Relaxed structures: YLuTa2O8

A uniaxial stress strained YLuTa2O8 along [010]. Positive strain is tensile. Indices refer to the conventional cell of the ordered crystal (C2). The atoms and the rest of the lattice relaxed, so that the only stress is the imposed one.

YLuTa2O8 (C2), +1% uniaxial strain along [010], relaxed in r2SCAN (VASP):
{"group": "C2", "cell": {"a": 6.953, "b": 11.02, "c": 5.041, "beta": 130.83}, "sites": [["Lu", "2a", 0, 0.3685, 0], ["O", "4c", 0.1562, 0.2103, 0.4066], ["O", "4c", 0.1619, 0.7911, 0.9136], ["O", "4c", 0.2446, 0.9677, 0.4675], ["O", "4c", 0.245, 0.031, 0.9646], ["Ta", "2a", 0, 0.8979, 0], ["Ta", "2b", 0, 0.102, 0.5], ["Y", "2b", 0, 0.6316, 0.5]]}

YLuTa2O8 (C2), +1% uniaxial strain along [010], relaxed in PBEsol (VASP):
{"group": "C2", "cell": {"a": 6.897, "b": 10.955, "c": 5.018, "beta": 130.61}, "sites": [["Lu", "2a", 0, 0.3673, 0], ["O", "4c", 0.1557, 0.211, 0.4056], ["O", "4c", 0.161, 0.7903, 0.9121], ["O", "4c", 0.2444, 0.9686, 0.4717], ["O", "4c", 0.2446, 0.0303, 0.9691], ["Ta", "2a", 0, 0.8997, 0], ["Ta", "2b", 0, 0.1003, 0.5], ["Y", "2b", 0, 0.6323, 0.5]]}

YLuTa2O8 (C2), +2% uniaxial strain along [010], relaxed in r2SCAN (VASP):
{"group": "C2", "cell": {"a": 6.942, "b": 11.13, "c": 5.03, "beta": 130.84}, "sites": [["Lu", "2a", 0, 0.3682, 0], ["O", "4c", 0.156, 0.2091, 0.4063], ["O", "4c", 0.1616, 0.7923, 0.913], ["O", "4c", 0.2451, 0.9674, 0.4685], ["O", "4c", 0.2452, 0.0313, 0.9655], ["Ta", "2a", 0, 0.8984, 0], ["Ta", "2b", 0, 0.1015, 0.5], ["Y", "2b", 0, 0.6317, 0.5]]}

YLuTa2O8 (C2), +2% uniaxial strain along [010], relaxed in PBEsol (VASP):
{"group": "C2", "cell": {"a": 6.886, "b": 11.064, "c": 5.007, "beta": 130.62}, "sites": [["Lu", "2a", 0, 0.3671, 0], ["O", "4c", 0.1553, 0.2098, 0.4051], ["O", "4c", 0.1606, 0.7915, 0.9114], ["O", "4c", 0.2448, 0.0305, 0.97], ["O", "4c", 0.2448, 0.9684, 0.4728], ["Ta", "2a", 0, 0.9002, 0], ["Ta", "2b", 0, 0.0998, 0.5], ["Y", "2b", 0, 0.6326, 0.5]]}

YLuTa2O8 (C2), +3% uniaxial strain along [010], relaxed in r2SCAN (VASP):
{"group": "C2", "cell": {"a": 6.932, "b": 11.239, "c": 5.019, "beta": 130.85}, "sites": [["Lu", "2a", 0, 0.3679, 0], ["O", "4c", 0.156, 0.2079, 0.4062], ["O", "4c", 0.1615, 0.7935, 0.9127], ["O", "4c", 0.2453, 0.0316, 0.9664], ["O", "4c", 0.2455, 0.9671, 0.4696], ["Ta", "2a", 0, 0.8989, 0], ["Ta", "2b", 0, 0.1011, 0.5], ["Y", "2b", 0, 0.6319, 0.5]]}

YLuTa2O8 (C2), +3% uniaxial strain along [010], relaxed in PBEsol (VASP):
{"group": "C2", "cell": {"a": 6.874, "b": 11.172, "c": 4.996, "beta": 130.62}, "sites": [["Lu", "2a", 0, 0.3669, 0], ["O", "4c", 0.1551, 0.2085, 0.4048], ["O", "4c", 0.1603, 0.7928, 0.9109], ["O", "4c", 0.2449, 0.0308, 0.9711], ["O", "4c", 0.2452, 0.9681, 0.474], ["Ta", "2a", 0, 0.9007, 0], ["Ta", "2b", 0, 0.0993, 0.5], ["Y", "2b", 0, 0.6328, 0.5]]}

YLuTa2O8 (C2), +3% uniaxial strain along [010], other dimensions held, relaxed in r2SCAN (VASP):
{"group": "C2", "cell": {"a": 6.963, "b": 11.239, "c": 5.051, "beta": 130.8}, "sites": [["Lu", "2a", 0, 0.3682, 0], ["O", "4c", 0.1556, 0.2075, 0.4059], ["O", "4c", 0.1611, 0.7939, 0.9124], ["O", "4c", 0.2452, 0.9668, 0.4677], ["O", "4c", 0.2452, 0.0319, 0.9647], ["Ta", "2a", 0, 0.8989, 0], ["Ta", "2b", 0, 0.1011, 0.5], ["Y", "2b", 0, 0.6316, 0.5]]}

YLuTa2O8 (C2), +3% uniaxial strain along [010], other dimensions held, relaxed in PBEsol (VASP):
{"group": "C2", "cell": {"a": 6.91, "b": 11.172, "c": 5.03, "beta": 130.62}, "sites": [["Lu", "2a", 0, 0.367, 0], ["O", "4c", 0.1547, 0.2081, 0.4045], ["O", "4c", 0.1599, 0.7932, 0.9107], ["O", "4c", 0.2447, 0.0311, 0.9695], ["O", "4c", 0.2448, 0.9678, 0.4723], ["Ta", "2a", 0, 0.9007, 0], ["Ta", "2b", 0, 0.0992, 0.5], ["Y", "2b", 0, 0.6326, 0.5]]}
